TaTi2Ge2Si4 (P2)

This crystal was derived from Ta3Ge2Si4 (C222; itself made from TaSi2 by substitution) by replacing 66.7% of the Ta by Ti in an ordered pattern.

Method
We optimised the atoms and lattice with plane-wave PBE in VASP, keeping the symmetry. For comparison we relaxed it with the machine-learned potential SevenNet-l3i5.

Computing times, on virtual CPUs of a shared server
Method | k-points | One run
PBE (VASP) | 7×7×5 | 4.6 min on 1 CPU
SevenNet-l3i5 | n/a | under 1 s on 1 CPU
One run is the wall time to compute the 9-atom cell from scratch, at fixed geometry with those k-points, plus any analysis of its bands, orbitals and charges, which differs between methods.

The density of states is a broadened average over interpolated bands, and can be 20% or more from the value at the Fermi level itself.

Properties
Property | Method and value
Formation energy (eV/atom) | PBE gives −0.463, SevenNet-l3i5 gives −0.482
Volume per atom (Å³) | PBE gives 14.94, SevenNet-l3i5 gives 15.00
Bulk modulus (GPa) | SevenNet-l3i5 gives 145
Density of states within 0.4 eV of E_F (states/eV per atom) | PBE gives 0.34

It has no band gap in PBE.

Stability
At 0 K, SevenNet-l3i5 finds no imaginary vibration in a supercell of 72 atoms. Its PBE energy of mixing from Ta3Ge2Si4 and Ti3Ge2Si4 in the C222 structure is −21 meV/atom.

Structure
Monoclinic, P2 (No. 3), with a = 4.812 Å, b = 6.685 Å, c = 4.818 Å, β = 119.8°
Si 2e (0.321, 0.834, 0.151), 2e (0.831, 0.163, 0.160)
Ge 2e (0.161, 0.503, 0.326)
Ti 1c (1/2, 0.498, 0), 1b (0, 0.839, 1/2)
Ta 1d (1/2, 0.161, 1/2)